Relaxed structures: Ni2TlSe2

One point defect at a time was put into Ni2TlSe2: Se-on-Ni antisite; Se-on-Tl antisite. The perfect cell has 25 atoms. Its lattice was held, and the atoms relaxed.

A neutral Se-on-Ni antisite in Ni2TlSe2 (I4/mmm), 25-atom cell, relaxed in r2SCAN (VASP):
25
Lattice="-7.7541 3.8771 0 3.8771 7.7541 0 5.8156 1.9385 -6.6865" pbc="T T T"
Tl 2.078 5.722 -6.586
Tl 5.857 5.908 -6.631
Tl 1.889 9.6 -6.631
Tl 5.668 9.786 -6.586
Tl -1.943 5.815 -6.5
Se 4.008 3.842 -4.926
Se -0.139 3.912 -4.926
Se 3.873 7.754 -4.754
Se 0.003 7.696 -4.688
Se -0.012 11.689 -4.688
Ni -1.927 3.961 -3.457
Ni 5.789 7.502 -3.532
Ni -1.958 7.669 -3.457
Ni 1.957 8.006 -3.532
Ni 3.414 2.118 -3.382
Ni 0.455 5.636 -3.382
Ni 3.483 5.597 -3.363
Ni 4.263 9.911 -3.363
Ni -0.004 9.692 -3.312
Se 1.934 3.877 -2.561
Se -2.08 9.537 -2.177
Se 2.072 9.848 -2.177
Se -1.943 5.815 -2.141
Se 1.907 1.218 -1.806
Se 1.961 6.536 -1.806

A neutral Se-on-Ni antisite in Ni2TlSe2 (I4/mmm), 25-atom cell, relaxed in PBEsol (VASP):
25
Lattice="-7.6118 3.8059 0 3.8059 7.6118 0 5.7088 1.9029 -6.5719" pbc="T T T"
Tl 2.005 5.566 -6.479
Tl 5.598 9.657 -6.479
Tl -1.907 5.709 -6.44
Se -0.229 3.839 -4.821
Se 4.026 3.773 -4.821
Se 3.802 7.612 -4.787
Se 0.029 7.589 -4.658
Se -0.036 11.44 -4.658
Ni 5.641 7.427 -3.451
Ni 1.963 7.796 -3.451
Ni -1.968 3.869 -3.317
Ni 0.196 5.609 -3.253
Ni 3.543 5.602 -3.345
Ni -4.01 5.808 -3.253
Ni -1.846 7.548 -3.317
Ni -0.004 9.514 -3.263
Ni 4.061 9.621 -3.345
Se 1.899 3.806 -2.806
Se -1.907 5.709 -1.972
Se -2.011 9.425 -2.023
Se 2.003 9.604 -2.023
Se 1.904 1.309 -1.734
Se 1.894 6.303 -1.734
Tl 0.099 3.85 -0.034
Tl -3.912 7.567 -0.034

A neutral Se-on-Tl antisite in Ni2TlSe2 (I4/mmm), 25-atom cell, relaxed in r2SCAN (VASP):
{"group": "I4/m", "cell": {"a": 8.669, "c": 13.373}, "sites": [["Ni", "4d", 0, 0.5, 0.25], ["Ni", "16i", 0.1017, 0.1965, 0.2619], ["Se", "2a", 0, 0, 0], ["Se", "4e", 0, 0, 0.3633], ["Se", "16i", 0.092, 0.7077, 0.1571], ["Tl", "8h", 0.1451, 0.6832, 0.5]]}

A neutral Se-on-Tl antisite in Ni2TlSe2 (I4/mmm), 25-atom cell, relaxed in PBEsol (VASP):
{"group": "I4/m", "cell": {"a": 8.51, "c": 13.144}, "sites": [["Ni", "4d", 0, 0.5, 0.25], ["Ni", "16i", 0.1042, 0.1979, 0.2638], ["Se", "2a", 0, 0, 0], ["Se", "4e", 0, 0, 0.3675], ["Se", "16i", 0.0884, 0.7122, 0.1515], ["Tl", "8h", 0.1217, 0.6908, 0.5]]}
